Crystal record: NbPtTe4 (C2/m)

The starting structure is that of PtTe2 (P-3m1), with 1/2 of the Pt replaced by Nb in one ordered arrangement.

How was it computed?
PBE+D3(BJ): plane-wave DFT (VASP), gave the structure

Computing times, on virtual CPUs of a shared server
Method | k-points | One run
PBE+D3(BJ) (VASP) | 9×9×9 | 3.4 min on 2 CPUs
r2SCAN (VASP) | 9×9×9 | 6.3 min on 4 CPUs
One run is the wall time to compute the 6-atom cell from scratch, at fixed geometry with those k-points, plus any analysis of its bands, orbitals and charges, which differs between methods.

A machine-learned potential finds that this structure, once disturbed, distorts and gains at least 88 meV per atom. The density of states is a broadened average over interpolated bands, and can be 20% or more from the value at the Fermi level itself.

Where are the atoms?
The crystal is monoclinic (C2/m). Its primitive cell in extended XYZ format, in Å:
6
Lattice="0 -3.796 0 -6.6879 1.898 -0.2641 -3.0497 1.898 -6.2094" pbc="T T T"
Nb 0 0 0
Te -4.175 -1.898 -1.424
Te -5.562 1.898 -5.049
Te -2.338 0 -4.304
Te -7.399 0 -2.17
Pt -4.869 0 -3.237

What does the calculation predict?
Property | PBE+D3(BJ)
Formation energy (eV/atom) | −0.242
Volume per atom (Å³) | 25.76
Density of states at E_F (states/eV per atom) | 0.65

It has no band gap in PBE+D3(BJ), and the states at the Fermi level are mainly Nb d and Te p. Local-orbital vdW-DF2 in the program SIESTA disagrees on the volume per atom, giving 32.31 Å³.